Computed properties of Ba4SrCaN2Bi2 (Cmmm)

Ba4SrCaN2Bi2 was modelled from Ba2SrNBi (P4/mmm) by replacing 50% of the Sr by Ca in an ordered pattern.

r2SCAN: meta-GGA DFT (VASP), gave the structure
HSE06: hybrid DFT (VASP), relaxed for itself
PBEsol: plane-wave DFT (VASP), relaxed for itself
SevenNet-0: machine-learned potential, relaxed for itself

Computing times, on virtual CPUs of a shared Intel Xeon server
Method | k-points | One run
r2SCAN (VASP) | 4×4×5 | 9.6 min on 2 CPUs
PBEsol (VASP) | 4×4×5 | 3.7 min on 2 CPUs
LAK (VASP) | 4×4×5 | 7.8 min on 2 CPUs
HSE12 (VASP) | 2×2×3 | 2.4 min on 12 CPUs
HSE06 (VASP) | 2×2×3 | 5 min on 16 CPUs
SevenNet-0 | n/a | under 1 s on 1 CPU
One run is the wall time to compute the 10-atom cell from scratch, at fixed geometry with those k-points, plus any analysis of its bands, orbitals and charges, which differs between methods. Semilocal runs correct the energies, forces and stresses of HSE06 (VASP) for a coarse k-mesh, and a single run's time leaves them out.

Spin-orbit coupling is left out of the properties listed below, though the crystal holds Bi. The HSE06 k-mesh is coarse, which can put its gap about 0.1 eV off.

data_Ba4SrCaN2Bi2
_symmetry_space_group_name_H-M 'Cmmm'
_symmetry_Int_Tables_number 65
_cell_length_a 10.271
_cell_length_b 11.092
_cell_length_c 5.547
_cell_angle_alpha 90
_cell_angle_beta 90
_cell_angle_gamma 90
loop_
_atom_site_label
_atom_site_fract_x
_atom_site_fract_y
_atom_site_fract_z
N1 0.2373 0 0
Ca1 0 0 0
Sr1 0 0.5 0
Ba1 0.25 0.25 0
Ba2 0.2429 0 0.5
Bi1 0 0.2556 0.5

At 0 K, PBEsol finds it unstable, with imaginary vibration at the zone centre (down to 32i cm⁻¹).

Property | Method and value
Band gap (eV) | r2SCAN gives 0.00, HSE06 gives 0.24, PBEsol gives 0.00
Formation energy (eV/atom) | r2SCAN gives −1.014, HSE06 gives −0.887, PBEsol gives −0.886, SevenNet-0 gives −0.833
Volume per atom (Å³) | r2SCAN gives 31.59, HSE06 gives 31.48, PBEsol gives 30.43, SevenNet-0 gives 32.77
Bulk modulus (GPa) | r2SCAN gives 42, PBEsol gives 43, SevenNet-0 gives 41
Shear modulus (GPa) | r2SCAN gives 31, PBEsol gives 31, SevenNet-0 gives 20
Debye temperature from elasticity (K) | r2SCAN gives 239, PBEsol gives 235, SevenNet-0 gives 193
Highest TO phonon at Γ (cm⁻¹) | PBEsol gives 321, SevenNet-0 gives 337

It has no band gap in r2SCAN.